Relaxed structures: Fe15Co

One point defect at a time was put into Fe15Co: Fe vacancy (site 1 of 4); Fe vacancy (site 3 of 4). The perfect cell has 32 atoms. Its lattice was held, and the atoms relaxed.

Fe15Co (Pm-3m), spin-polarized, relaxed in PBEsol:
{"group": "Pm-3m", "cell": {"a": 5.581}, "sites": [["Co", "1b", 0.5, 0.5, 0.5], ["Fe", "1a", 0, 0, 0], ["Fe", "3c", 0, 0.5, 0.5], ["Fe", "3d", 0, 0, 0.5], ["Fe", "8g", 0.2501, 0.2501, 0.2501]]}

A neutral Fe vacancy (site 1 of 4) in Fe15Co (Pm-3m), 32-atom cell, spin-polarized, relaxed in PBEsol:
{"group": "Fm-3m", "cell": {"a": 11.163}, "sites": [["Co", "8c", 0.25, 0.25, 0.25], ["Fe", "4b", 0, 0, 0.5], ["Fe", "24d", 0, 0.25, 0.25], ["Fe", "24e", 0, 0, 0.2506], ["Fe", "32f", 0.1218, 0.1218, 0.1218], ["Fe", "32f", 0.1254, 0.1254, 0.3746]]}

A neutral Fe vacancy (site 3 of 4) in Fe15Co (Pm-3m), 32-atom cell, spin-polarized, relaxed in PBEsol:
{"group": "I4/mmm", "cell": {"a": 7.893, "c": 11.163}, "sites": [["Co", "4c", 0, 0.5, 0], ["Fe", "2b", 0, 0, 0.5], ["Fe", "4d", 0, 0.5, 0.25], ["Fe", "4e", 0, 0, 0.2508], ["Fe", "8f", 0.25, 0.25, 0.25], ["Fe", "8h", 0.2489, 0.2489, 0.5], ["Fe", "16n", 0, 0.2433, 0.1217], ["Fe", "16n", 0, 0.2507, 0.3746]]}
